Relaxed structures: W2MoGeSi5

Films of W2MoGeSi5 with (010) faces were cut to different thicknesses. Each has the bulk's composition, and bare surfaces. Indices refer to the conventional cell of the ordered crystal (Cm). The in-plane lattice was held at the bulk's, and all atoms relaxed.

The (010) surface of W2MoGeSi5 (Cm), 4.5 Å film, relaxed in PBEsol:
18
Lattice="4.5467 -0.0003 0 -2.2688 11.8196 0 0 0 15.275" pbc="T T F"
Ge 1.025 4.913 5.744
Si 3.507 2.93 5.966
Mo 1.172 1.83 6.406
Si 3.429 0.505 6.481
W 3.346 6.019 6.506
Si 1.099 7.387 6.622
Si -1.07 11.086 6.783
Si -1.155 8.613 6.854
W 1.174 9.911 7.362
W 2.308 4.002 7.914
Si -0.02 2.704 8.421
Si 0.063 5.177 8.493
Si 2.232 1.48 8.652
W 4.479 0.109 8.77
Si 2.296 6.414 8.795
Mo 0.039 7.742 8.868
Si 2.374 8.839 9.31
Ge -0.111 10.827 9.528
